Relaxed structures: WTiGe2

The amount of Ga in WTiGe2 was varied, by putting it in place of one Ge atom (next to 6 Ge, 2 Ti and 4 W) in cells of 32, 16 and 8 atoms. In each cell the atoms and the lattice relaxed.

WTiGe2 (Pmm2), relaxed in optB86b-vdW (VASP):
{"group": "Pmm2", "cell": {"a": 3.114, "b": 4.112, "c": 4.932}, "sites": [["Ge", "1b", 0, 0.5, 0.6307], ["Ge", "1d", 0.5, 0.5, 0.1256], ["Ti", "1c", 0.5, 0, 0.4725], ["W", "1a", 0, 0, 0.9741]]}

Ga substituting for Ge (next to 6 Ge, 2 Ti and 4 W) in WTiGe2 (Pmm2), 6.25% Ga, relaxed in r2SCAN (VASP):
{"group": "Imm2", "cell": {"a": 8.193, "b": 12.469, "c": 9.807}, "sites": [["Ga", "2b", 0, 0.5, 0.8098], ["Ge", "2a", 0, 0, 0.3112], ["Ge", "2a", 0, 0, 0.8122], ["Ge", "2b", 0, 0.5, 0.3127], ["Ge", "4d", 0, 0.1255, 0.0644], ["Ge", "4d", 0, 0.1256, 0.5658], ["Ge", "4d", 0, 0.252, 0.3119], ["Ge", "4d", 0, 0.2526, 0.8125], ["Ge", "4d", 0, 0.3755, 0.5699], ["Ge", "4d", 0, 0.3777, 0.0635], ["Ti", "4c", 0.2477, 0, 0.486], ["Ti", "4c", 0.2496, 0.5, 0.4869], ["Ti", "8e", 0.2497, 0.25, 0.4865], ["W", "8e", 0.2465, 0.1256, 0.2371], ["W", "8e", 0.2495, 0.1248, 0.7374]]}

Ga substituting for Ge (next to 6 Ge, 2 Ti and 4 W) in WTiGe2 (Pmm2), 6.25% Ga, relaxed in PBEsol (GPAW):
{"group": "Imm2", "cell": {"a": 8.195, "b": 12.276, "c": 9.794}, "sites": [["Ga", "2a", 0, 0, 0.6878], ["Ge", "2a", 0, 0, 0.1858], ["Ge", "2b", 0, 0.5, 0.1872], ["Ge", "2b", 0, 0.5, 0.6866], ["Ge", "4d", 0, 0.1225, 0.4365], ["Ge", "4d", 0, 0.1245, 0.9311], ["Ge", "4d", 0, 0.2475, 0.6864], ["Ge", "4d", 0, 0.2482, 0.1867], ["Ge", "4d", 0, 0.3743, 0.9347], ["Ge", "4d", 0, 0.3745, 0.4362], ["Ti", "4c", 0.2476, 0.5, 0.0139], ["Ti", "4c", 0.2497, 0, 0.0133], ["Ti", "8e", 0.2497, 0.25, 0.0138], ["W", "8e", 0.2465, 0.3745, 0.2636], ["W", "8e", 0.2495, 0.3751, 0.7633]]}

Ga substituting for Ge (next to 6 Ge, 2 Ti and 4 W) in WTiGe2 (Pmm2), 12.5% Ga, relaxed in r2SCAN (VASP):
{"group": "Fmm2", "cell": {"a": 8.232, "b": 12.438, "c": 9.78}, "sites": [["Ga", "4a", 0, 0, 0.9341], ["Ge", "4a", 0, 0, 0.438], ["Ge", "8c", 0, 0.1226, 0.1868], ["Ge", "8c", 0, 0.1252, 0.6946], ["Ge", "8c", 0, 0.2463, 0.9371], ["Ti", "8b", 0.25, 0.25, 0.1116], ["Ti", "8d", 0.2475, 0, 0.612], ["W", "16e", 0.2456, 0.1254, 0.3624]]}

Ga substituting for Ge (next to 6 Ge, 2 Ti and 4 W) in WTiGe2 (Pmm2), 12.5% Ga, relaxed in PBEsol (GPAW):
{"group": "Fmm2", "cell": {"a": 8.236, "b": 12.233, "c": 9.777}, "sites": [["Ga", "4a", 0, 0, 0.9363], ["Ge", "4a", 0, 0, 0.4396], ["Ge", "8c", 0, 0.1228, 0.1871], ["Ge", "8c", 0, 0.1254, 0.6936], ["Ge", "8c", 0, 0.2466, 0.9385], ["Ti", "8b", 0.25, 0.25, 0.1112], ["Ti", "8d", 0.2475, 0, 0.6116], ["W", "16e", 0.2458, 0.1254, 0.3615]]}

Ga substituting for Ge (next to 6 Ge, 2 Ti and 4 W) in WTiGe2 (Pmm2), 25% Ga, relaxed in r2SCAN (VASP):
8
Lattice="0 4.1716 3.0866 0 -4.1716 3.0866 4.8557 0 -3.0866" pbc="T T T"
Ge 3.068 -2.086 0.026
W 4.731 0 0
Ge 3.068 2.086 -0.026
Ga 0.582 -2.086 1.543
Ti 2.301 0.012 1.543
Ge 0.614 2.086 1.543
W 4.731 0 3.087
Ti 2.301 -0.012 4.63

Ga substituting for Ge (next to 6 Ge, 2 Ti and 4 W) in WTiGe2 (Pmm2), 25% Ga, relaxed in PBEsol (GPAW):
8
Lattice="0 4.175 3.0182 0 -4.175 3.0182 4.8847 0 -3.0182" pbc="T T T"
Ge 3.089 -2.087 0.022
W 4.744 0 0
Ge 3.089 2.087 -0.022
Ga 0.617 -2.087 1.509
Ti 2.303 0.014 1.509
Ge 0.631 2.087 1.509
W 4.744 0 3.018
Ti 2.303 -0.014 4.527

Ga substituting for Ge (next to 6 Ge, 2 Ti and 4 W) in WTiGe2 (Pmm2), 25% Ga, relaxed in optB86b-vdW (VASP):
8
Lattice="0 4.1938 3.0665 0 -4.1938 3.0665 4.8871 0 -3.0665" pbc="T T T"
Ge 3.084 -2.097 0.019
W 4.76 0 0
Ge 3.084 2.097 -0.019
Ga 0.595 -2.097 1.533
Ti 2.309 0.006 1.533
Ge 0.63 2.097 1.533
W 4.76 0 3.066
Ti 2.309 -0.006 4.6
